Relaxed structures: Li6PO5I

Biaxial strain was applied to Li6PO5I in the (001) plane. Positive strain is tensile. The atoms and the rest of the lattice relaxed, so that the only stress is the imposed one.

Li6PO5I (F-43m), relaxed in MS0 (VASP):
{"group": "F-43m", "cell": {"a": 8.34}, "sites": [["I", "4c", 0.25, 0.25, 0.25], ["Li", "24f", 0, 0, 0.2318], ["O", "4a", 0, 0, 0], ["O", "16e", 0.1429, 0.1429, 0.6429], ["P", "4d", 0.25, 0.25, 0.75]]}

Li6PO5I (F-43m), +1% biaxial strain in the (001) plane, relaxed in HSE06 (VASP):
{"group": "I-4m2", "cell": {"a": 5.998, "c": 8.348}, "sites": [["I", "2d", 0, 0.5, 0.75], ["Li", "4e", 0, 0, 0.2327], ["Li", "8g", 0.2311, 0.2311, 0], ["O", "2a", 0, 0, 0], ["O", "8i", 0, 0.2895, 0.3562], ["P", "2c", 0, 0.5, 0.25]]}

Li6PO5I (F-43m), +1% biaxial strain in the (001) plane, relaxed in PBEsol (Quantum ESPRESSO):
{"group": "I-4m2", "cell": {"a": 5.993, "c": 8.332}, "sites": [["I", "2d", 0, 0.5, 0.75], ["Li", "4e", 0, 0, 0.2333], ["Li", "8g", 0.2307, 0.2307, 0], ["O", "2a", 0, 0, 0], ["O", "8i", 0, 0.2871, 0.3575], ["P", "2c", 0, 0.5, 0.25]]}

Li6PO5I (F-43m), +1% biaxial strain in the (001) plane, relaxed in r2SCAN (VASP):
{"group": "I-4m2", "cell": {"a": 5.992, "c": 8.34}, "sites": [["I", "2d", 0, 0.5, 0.75], ["Li", "4e", 0, 0, 0.2322], ["Li", "8g", 0.2318, 0.2318, 0], ["O", "2a", 0, 0, 0], ["O", "8i", 0, 0.2886, 0.3565], ["P", "2c", 0, 0.5, 0.25]]}

Li6PO5I (F-43m), +1% biaxial strain in the (001) plane, relaxed in MS0 (VASP):
{"group": "I-4m2", "cell": {"a": 5.959, "c": 8.288}, "sites": [["I", "2d", 0, 0.5, 0.75], ["Li", "4e", 0, 0, 0.2359], ["Li", "8g", 0.2296, 0.2296, 0], ["O", "2a", 0, 0, 0], ["O", "8i", 0, 0.2875, 0.3576], ["P", "2c", 0, 0.5, 0.25]]}

Li6PO5I (F-43m), +2% biaxial strain in the (001) plane, relaxed in HSE06 (VASP):
{"group": "I-4m2", "cell": {"a": 6.058, "c": 8.292}, "sites": [["I", "2c", 0, 0.5, 0.25], ["Li", "4e", 0, 0, 0.2343], ["Li", "8g", 0.2299, 0.2299, 0], ["O", "2a", 0, 0, 0], ["O", "8i", 0, 0.2909, 0.6434], ["P", "2d", 0, 0.5, 0.75]]}

Li6PO5I (F-43m), +2% biaxial strain in the (001) plane, relaxed in PBEsol (Quantum ESPRESSO):
{"group": "I-4m2", "cell": {"a": 6.052, "c": 8.275}, "sites": [["I", "2d", 0, 0.5, 0.75], ["Li", "4e", 0, 0, 0.2347], ["Li", "8g", 0.2297, 0.2297, 0], ["O", "2a", 0, 0, 0], ["O", "8i", 0, 0.2886, 0.3579], ["P", "2c", 0, 0.5, 0.25]]}

Li6PO5I (F-43m), +2% biaxial strain in the (001) plane, relaxed in r2SCAN (VASP):
{"group": "I-4m2", "cell": {"a": 6.051, "c": 8.289}, "sites": [["I", "2d", 0, 0.5, 0.75], ["Li", "4e", 0, 0, 0.2332], ["Li", "8g", 0.2313, 0.2313, 0], ["O", "2a", 0, 0, 0], ["O", "8i", 0, 0.29, 0.3568], ["P", "2c", 0, 0.5, 0.25]]}

Li6PO5I (F-43m), +2% biaxial strain in the (001) plane, relaxed in MS0 (VASP):
{"group": "I-4m2", "cell": {"a": 6.018, "c": 8.244}, "sites": [["I", "2d", 0, 0.5, 0.75], ["Li", "4e", 0, 0, 0.2356], ["Li", "8g", 0.2295, 0.2295, 0], ["O", "2a", 0, 0, 0], ["O", "8i", 0, 0.2888, 0.3577], ["P", "2c", 0, 0.5, 0.25]]}

Li6PO5I (F-43m), +3% biaxial strain in the (001) plane, relaxed in HSE06 (VASP):
{"group": "I-4m2", "cell": {"a": 6.117, "c": 8.242}, "sites": [["I", "2d", 0, 0.5, 0.75], ["Li", "4e", 0, 0, 0.2354], ["Li", "8g", 0.2289, 0.2289, 0], ["O", "2a", 0, 0, 0], ["O", "8i", 0, 0.2923, 0.3569], ["P", "2c", 0, 0.5, 0.25]]}

Li6PO5I (F-43m), +3% biaxial strain in the (001) plane, relaxed in PBEsol (Quantum ESPRESSO):
{"group": "I-4m2", "cell": {"a": 6.111, "c": 8.221}, "sites": [["I", "2d", 0, 0.5, 0.75], ["Li", "4e", 0, 0, 0.236], ["Li", "8g", 0.2287, 0.2287, 0], ["O", "2a", 0, 0, 0], ["O", "8i", 0, 0.29, 0.3582], ["P", "2c", 0, 0.5, 0.25]]}

Li6PO5I (F-43m), +3% biaxial strain in the (001) plane, relaxed in r2SCAN (VASP):
{"group": "I-4m2", "cell": {"a": 6.11, "c": 8.234}, "sites": [["I", "2d", 0, 0.5, 0.75], ["Li", "4e", 0, 0, 0.2356], ["Li", "8g", 0.2299, 0.2299, 0], ["O", "2a", 0, 0, 0], ["O", "8i", 0, 0.2915, 0.3572], ["P", "2c", 0, 0.5, 0.25]]}

Li6PO5I (F-43m), +3% biaxial strain in the (001) plane, relaxed in MS0 (VASP):
{"group": "I-4m2", "cell": {"a": 6.077, "c": 8.201}, "sites": [["I", "2d", 0, 0.5, 0.75], ["Li", "4e", 0, 0, 0.2358], ["Li", "8g", 0.2289, 0.2289, 0], ["O", "2a", 0, 0, 0], ["O", "8i", 0, 0.2902, 0.3578], ["P", "2c", 0, 0.5, 0.25]]}

Li6PO5I (F-43m), +3% biaxial strain in the (001) plane, other dimensions held, relaxed in HSE06 (VASP):
{"group": "I-4m2", "cell": {"a": 6.117, "c": 8.399}, "sites": [["I", "2d", 0, 0.5, 0.75], ["Li", "4e", 0, 0, 0.2334], ["Li", "8g", 0.2297, 0.2297, 0], ["O", "2a", 0, 0, 0], ["O", "8i", 0, 0.2927, 0.3555], ["P", "2c", 0, 0.5, 0.25]]}

Li6PO5I (F-43m), +3% biaxial strain in the (001) plane, other dimensions held, relaxed in PBEsol (Quantum ESPRESSO):
{"group": "I-4m2", "cell": {"a": 6.111, "c": 8.391}, "sites": [["I", "2d", 0, 0.5, 0.75], ["Li", "4e", 0, 0, 0.2334], ["Li", "8g", 0.2294, 0.2294, 0], ["O", "2a", 0, 0, 0], ["O", "8i", 0, 0.2904, 0.3567], ["P", "2c", 0, 0.5, 0.25]]}

Li6PO5I (F-43m), +3% biaxial strain in the (001) plane, other dimensions held, relaxed in r2SCAN (VASP):
{"group": "I-4m2", "cell": {"a": 6.11, "c": 8.389}, "sites": [["I", "2d", 0, 0.5, 0.75], ["Li", "4e", 0, 0, 0.2328], ["Li", "8g", 0.2308, 0.2308, 0], ["O", "2a", 0, 0, 0], ["O", "8i", 0, 0.2918, 0.3558], ["P", "2c", 0, 0.5, 0.25]]}

Li6PO5I (F-43m), +3% biaxial strain in the (001) plane, other dimensions held, relaxed in MS0 (VASP):
{"group": "I-4m2", "cell": {"a": 6.077, "c": 8.343}, "sites": [["I", "2d", 0, 0.5, 0.75], ["Li", "4e", 0, 0, 0.2357], ["Li", "8g", 0.2289, 0.2289, 0], ["O", "2a", 0, 0, 0], ["O", "8i", 0, 0.2905, 0.3567], ["P", "2c", 0, 0.5, 0.25]]}
